Relaxed structures: TaSe2

In TaSe2, one Ta atom in 16 (site 1 of 2) was replaced by Sc, In or Bi. All runs used one cell of 48 atoms, in which the atoms and the lattice relaxed.

TaSe2 (P63/mmc), relaxed in BEEF-vdW (VASP):
{"group": "P6_3/mmc", "cell": {"a": 3.493, "c": 26.789}, "sites": [["Se", "4f", "1/3", "2/3", 0.0622], ["Se", "4f", "1/3", "2/3", 0.6874], ["Ta", "2a", 0, 0, 0], ["Ta", "2b", 0, 0, 0.25]]}

Sc substituting for Ta (site 1 of 2) in TaSe2 (P63/mmc), 1 in 16, relaxed in r2SCAN+D3(BJ) (our DFT code):
{"group": "P-3m1", "cell": {"a": 6.974, "c": 25.108}, "sites": [["Sc", "1a", 0, 0, 0], ["Se", "2d", "1/3", "2/3", 0.1814], ["Se", "2d", "1/3", "2/3", 0.3179], ["Se", "2d", "1/3", "2/3", 0.5649], ["Se", "2d", "1/3", "2/3", 0.935], ["Se", "6i", 0.1665, 0.3331, 0.4351], ["Se", "6i", 0.1679, 0.3358, 0.6859], ["Se", "6i", 0.1681, 0.3362, 0.8148], ["Se", "6i", 0.1698, 0.3397, 0.0646], ["Ta", "1b", 0, 0, 0.5], ["Ta", "2c", 0, 0, 0.2495], ["Ta", "3e", 0, 0.5, 0], ["Ta", "3f", 0, 0.5, 0.5], ["Ta", "6i", 0.0157, 0.5079, 0.2496]]}

Sc substituting for Ta (site 1 of 2) in TaSe2 (P63/mmc), 1 in 16, relaxed in rVV10 (our DFT code):
{"group": "P-3m1", "cell": {"a": 7.066, "c": 25.313}, "sites": [["Sc", "1a", 0, 0, 0], ["Se", "2d", "1/3", "2/3", 0.1834], ["Se", "2d", "1/3", "2/3", 0.3162], ["Se", "2d", "1/3", "2/3", 0.5658], ["Se", "2d", "1/3", "2/3", 0.9341], ["Se", "6i", 0.1666, 0.3333, 0.684], ["Se", "6i", 0.1666, 0.3333, 0.4342], ["Se", "6i", 0.167, 0.3339, 0.8164], ["Se", "6i", 0.1695, 0.3391, 0.0654], ["Ta", "1b", 0, 0, 0.5], ["Ta", "2c", 0, 0, 0.2496], ["Ta", "3e", 0, 0.5, 0], ["Ta", "3f", 0, 0.5, 0.5], ["Ta", "6i", 0.0008, 0.5004, 0.2498]]}

Sc substituting for Ta (site 1 of 2) in TaSe2 (P63/mmc), 1 in 16, relaxed in BEEF-vdW (VASP):
{"group": "P-3m1", "cell": {"a": 7.027, "c": 26.609}, "sites": [["Sc", "1a", 0, 0, 0], ["Se", "2d", "1/3", "2/3", 0.1848], ["Se", "2d", "1/3", "2/3", 0.3142], ["Se", "2d", "1/3", "2/3", 0.5623], ["Se", "2d", "1/3", "2/3", 0.9376], ["Se", "6i", 0.1666, 0.3332, 0.4377], ["Se", "6i", 0.1675, 0.3351, 0.6885], ["Se", "6i", 0.1677, 0.3354, 0.8126], ["Se", "6i", 0.1698, 0.3395, 0.062], ["Ta", "1b", 0, 0, 0.5], ["Ta", "2c", 0, 0, 0.2494], ["Ta", "3e", 0, 0.5, 0], ["Ta", "3f", 0, 0.5, 0.5], ["Ta", "6i", 0.0112, 0.5056, 0.2495]]}

Sc substituting for Ta (site 1 of 2) in TaSe2 (P63/mmc), 1 in 16, relaxed in HSE06+D3(BJ) (our DFT code):
{"group": "P-3m1", "cell": {"a": 6.854, "c": 23.988}, "sites": [["Sc", "1a", 0, 0, 0], ["Se", "2d", "1/3", "2/3", 0.1782], ["Se", "2d", "1/3", "2/3", 0.3217], ["Se", "2d", "1/3", "2/3", 0.5685], ["Se", "2d", "1/3", "2/3", 0.9314], ["Se", "6i", 0.1664, 0.3329, 0.4315], ["Se", "6i", 0.1681, 0.3361, 0.6827], ["Se", "6i", 0.1684, 0.3368, 0.8175], ["Se", "6i", 0.1692, 0.3385, 0.068], ["Ta", "1b", 0, 0, 0.5], ["Ta", "2c", 0, 0, 0.2498], ["Ta", "3e", 0, 0.5, 0], ["Ta", "3f", 0, 0.5, 0.5], ["Ta", "6i", 0.0171, 0.5085, 0.2499]]}

In substituting for Ta (site 1 of 2) in TaSe2 (P63/mmc), 1 in 16, relaxed in r2SCAN+D3(BJ) (our DFT code):
{"group": "P-3m1", "cell": {"a": 6.994, "c": 25.138}, "sites": [["In", "1a", 0, 0, 0], ["Se", "2d", "1/3", "2/3", 0.1874], ["Se", "2d", "1/3", "2/3", 0.3134], ["Se", "2d", "1/3", "2/3", 0.5647], ["Se", "2d", "1/3", "2/3", 0.9355], ["Se", "6i", 0.1652, 0.3304, 0.6837], ["Se", "6i", 0.1655, 0.331, 0.8156], ["Se", "6i", 0.1668, 0.3336, 0.4353], ["Se", "6i", 0.1732, 0.3465, 0.0655], ["Ta", "1b", 0, 0, 0.5], ["Ta", "2c", 0, 0, 0.2502], ["Ta", "3e", 0, 0.5, 0], ["Ta", "3f", 0, 0.5, 0.5], ["Ta", "6i", 0.0139, 0.507, 0.7496]]}

In substituting for Ta (site 1 of 2) in TaSe2 (P63/mmc), 1 in 16, relaxed in rVV10 (our DFT code):
{"group": "P-3m1", "cell": {"a": 7.098, "c": 25.297}, "sites": [["In", "1a", 0, 0, 0], ["Se", "2d", "1/3", "2/3", 0.1866], ["Se", "2d", "1/3", "2/3", 0.3142], ["Se", "2d", "1/3", "2/3", 0.5656], ["Se", "2d", "1/3", "2/3", 0.9346], ["Se", "6i", 0.1652, 0.3305, 0.6829], ["Se", "6i", 0.1656, 0.3312, 0.8165], ["Se", "6i", 0.1668, 0.3336, 0.4344], ["Se", "6i", 0.1739, 0.3478, 0.0664], ["Ta", "1b", 0, 0, 0.5], ["Ta", "2c", 0, 0, 0.2501], ["Ta", "3e", 0, 0.5, 0], ["Ta", "3f", 0, 0.5, 0.5], ["Ta", "6i", 0.0136, 0.5068, 0.7496]]}

In substituting for Ta (site 1 of 2) in TaSe2 (P63/mmc), 1 in 16, relaxed in BEEF-vdW (VASP):
{"group": "P-3m1", "cell": {"a": 7.053, "c": 26.742}, "sites": [["In", "1a", 0, 0, 0], ["Se", "2d", "1/3", "2/3", 0.1903], ["Se", "2d", "1/3", "2/3", 0.3107], ["Se", "2d", "1/3", "2/3", 0.5618], ["Se", "2d", "1/3", "2/3", 0.9384], ["Se", "6i", 0.1654, 0.3308, 0.6866], ["Se", "6i", 0.1655, 0.3311, 0.8125], ["Se", "6i", 0.1667, 0.3334, 0.4382], ["Se", "6i", 0.1738, 0.3475, 0.0627], ["Ta", "1b", 0, 0, 0.5], ["Ta", "2c", 0, 0, 0.2504], ["Ta", "3e", 0, 0.5, 0], ["Ta", "3f", 0, 0.5, 0.5], ["Ta", "6i", 0.0129, 0.5065, 0.7495]]}

In substituting for Ta (site 1 of 2) in TaSe2 (P63/mmc), 1 in 16, relaxed in HSE06+D3(BJ) (our DFT code):
{"group": "P-3m1", "cell": {"a": 6.872, "c": 24.043}, "sites": [["In", "1a", 0, 0, 0], ["Se", "2d", "1/3", "2/3", 0.1849], ["Se", "2d", "1/3", "2/3", 0.3163], ["Se", "2d", "1/3", "2/3", 0.5682], ["Se", "2d", "1/3", "2/3", 0.9319], ["Se", "6i", 0.165, 0.3299, 0.6804], ["Se", "6i", 0.1655, 0.331, 0.8186], ["Se", "6i", 0.1669, 0.3338, 0.4318], ["Se", "6i", 0.1732, 0.3464, 0.069], ["Ta", "1b", 0, 0, 0.5], ["Ta", "2c", 0, 0, 0.2503], ["Ta", "3e", 0, 0.5, 0], ["Ta", "3f", 0, 0.5, 0.5], ["Ta", "6i", 0.0149, 0.5075, 0.7493]]}

Bi substituting for Ta (site 1 of 2) in TaSe2 (P63/mmc), 1 in 16, relaxed in r2SCAN+D3(BJ) (our DFT code):
{"group": "P-3m1", "cell": {"a": 7.033, "c": 25.072}, "sites": [["Bi", "1a", 0, 0, 0], ["Se", "2d", "1/3", "2/3", 0.1874], ["Se", "2d", "1/3", "2/3", 0.313], ["Se", "2d", "1/3", "2/3", 0.5645], ["Se", "2d", "1/3", "2/3", 0.9357], ["Se", "6i", 0.1651, 0.3302, 0.6839], ["Se", "6i", 0.1653, 0.3307, 0.8157], ["Se", "6i", 0.1668, 0.3336, 0.4355], ["Se", "6i", 0.179, 0.3581, 0.0666], ["Ta", "1b", 0, 0, 0.5], ["Ta", "2c", 0, 0, 0.2501], ["Ta", "3e", 0, 0.5, 0], ["Ta", "3f", 0, 0.5, 0.5], ["Ta", "6i", 0.0149, 0.5075, 0.7497]]}

Bi substituting for Ta (site 1 of 2) in TaSe2 (P63/mmc), 1 in 16, relaxed in rVV10 (our DFT code):
{"group": "P-3m1", "cell": {"a": 7.138, "c": 25.224}, "sites": [["Bi", "1a", 0, 0, 0], ["Se", "2d", "1/3", "2/3", 0.1868], ["Se", "2d", "1/3", "2/3", 0.314], ["Se", "2d", "1/3", "2/3", 0.5654], ["Se", "2d", "1/3", "2/3", 0.9348], ["Se", "6i", 0.1652, 0.3303, 0.6829], ["Se", "6i", 0.1655, 0.3309, 0.8164], ["Se", "6i", 0.1668, 0.3336, 0.4346], ["Se", "6i", 0.1796, 0.3591, 0.0678], ["Ta", "1b", 0, 0, 0.5], ["Ta", "2c", 0, 0, 0.2502], ["Ta", "3e", 0, 0.5, 0], ["Ta", "3f", 0, 0.5, 0.5], ["Ta", "6i", 0.0147, 0.5074, 0.7495]]}

Bi substituting for Ta (site 1 of 2) in TaSe2 (P63/mmc), 1 in 16, relaxed in BEEF-vdW (VASP):
{"group": "P-3m1", "cell": {"a": 7.094, "c": 26.586}, "sites": [["Bi", "1a", 0, 0, 0], ["Se", "2d", "1/3", "2/3", 0.1895], ["Se", "2d", "1/3", "2/3", 0.31], ["Se", "2d", "1/3", "2/3", 0.5619], ["Se", "2d", "1/3", "2/3", 0.9385], ["Se", "6i", 0.1653, 0.3307, 0.6871], ["Se", "6i", 0.1654, 0.3309, 0.8133], ["Se", "6i", 0.1667, 0.3335, 0.4381], ["Se", "6i", 0.1795, 0.359, 0.0641], ["Ta", "1b", 0, 0, 0.5], ["Ta", "2c", 0, 0, 0.2497], ["Ta", "3e", 0, 0.5, 0], ["Ta", "3f", 0, 0.5, 0.5], ["Ta", "6i", 0.0137, 0.5069, 0.7502]]}

Bi substituting for Ta (site 1 of 2) in TaSe2 (P63/mmc), 1 in 16, relaxed in HSE06+D3(BJ) (our DFT code):
{"group": "P-3m1", "cell": {"a": 6.912, "c": 23.965}, "sites": [["Bi", "1a", 0, 0, 0], ["Se", "2d", "1/3", "2/3", 0.1847], ["Se", "2d", "1/3", "2/3", 0.3158], ["Se", "2d", "1/3", "2/3", 0.5681], ["Se", "2d", "1/3", "2/3", 0.9322], ["Se", "6i", 0.165, 0.3299, 0.6807], ["Se", "6i", 0.1653, 0.3307, 0.8188], ["Se", "6i", 0.1669, 0.3338, 0.4319], ["Se", "6i", 0.179, 0.358, 0.0701], ["Ta", "1b", 0, 0, 0.5], ["Ta", "2c", 0, 0, 0.2501], ["Ta", "3e", 0, 0.5, 0], ["Ta", "3f", 0, 0.5, 0.5], ["Ta", "6i", 0.0155, 0.5078, 0.7496]]}
